Crystal record: TiTlBr6 (R-3)

This crystal was derived from TiInF6 (R-3) by replacing F by Br, then replacing In by Tl.

We optimised the atoms and lattice with plane-wave r2SCAN in our DFT code, keeping the symmetry. We then ran the hybrid HSE06 (our DFT code) on the result. For comparison we relaxed it with PBEsol (our DFT code).

Computing times, on virtual CPUs of a shared AMD EPYC server
Method | k-points | One run
r2SCAN (our DFT code) | 7×7×7 | 62 s on 1 CPU
r2SCAN (VASP) | 7×7×7 | not given
PBEsol (our DFT code) | 7×7×7 | 42 s on 1 CPU
rSCAN (VASP) | 7×7×7 | not given
MVS (VASP) | 7×7×7 | not given
HSE06 (our DFT code) | 6×6×6 | 54 s on 6 CPUs
HSE06 (VASP) | 6×6×6 | not given
PBEsol+DMFT (w2dynamics) | 6×6×6 | not given
One run is the wall time to compute the 8-atom cell from scratch, at fixed geometry with those k-points, plus any analysis of its bands, orbitals and charges, which differs between methods. HSE06 (VASP) takes its exact exchange from every second k-point along each axis. DMFT's k-points and times are for primitive cells, which can have fewer atoms, and one run covers its bands and all the iterations of its loop.

A machine-learned potential finds that this structure, once disturbed, distorts and gains at least 71 meV per atom. The formation energy's elemental references include the Br2 molecule. HSE06 tends to make a metal's bands too wide and its moments too large, so a GGA is often nearer to measurement. The density of states is a broadened average over interpolated bands, and can be 20% or more from the value at the Fermi level itself.

The crystal is trigonal (R-3). Its primitive cell in JSON:
{"lattice_angstrom": [[3.3859, 1.9549, 6.1711], [-3.3859, 1.9549, 6.1711], [0.0, -3.9097, 6.1711]], "species": ["Br", "Br", "Br", "Br", "Br", "Br", "Ti", "Tl"], "fractional": [[0.1043, 0.4515, 0.7127], [0.8957, 0.5485, 0.2873], [0.4515, 0.7127, 0.1043], [0.5485, 0.2873, 0.8957], [0.7127, 0.1043, 0.4515], [0.2873, 0.8957, 0.5485], [0.5, 0.5, 0.5], [0.0, 0.0, 0.0]]}

At 0 K, PBEsol finds no imaginary vibration at the zone centre, though the machine-learned potential SevenNet-l3i5 finds almost no stiffness against one strain.

Property | Method and value
Formation energy (eV/atom) | r2SCAN gives −1.173, PBEsol gives −1.052
Volume per atom (Å³) | r2SCAN gives 30.63, PBEsol gives 29.12
Bulk modulus (GPa) | PBEsol gives 19
Density of states at E_F (states/eV per atom) | r2SCAN gives 0.45, HSE06 gives 0.38, PBEsol gives 0.43

It has no band gap in r2SCAN, and the states at the Fermi level are mainly Br p and Tl s. It has none in HSE06 either. The machine-learned potential SevenNet-l3i5 disagrees on the volume per atom, giving 36.13 Å³. Dynamical mean-field theory (PBEsol+DMFT in w2dynamics; U = 4.6 eV and J = 0.57 eV on Ti d; a static U of 3 eV on Br p) describes the paramagnet at 600 K. Such results depend on U and J, and some true Mott insulators stay metals. The paramagnet is a Fermi liquid. It has a mass enhancement of 1.0 and no large unscreened d moment.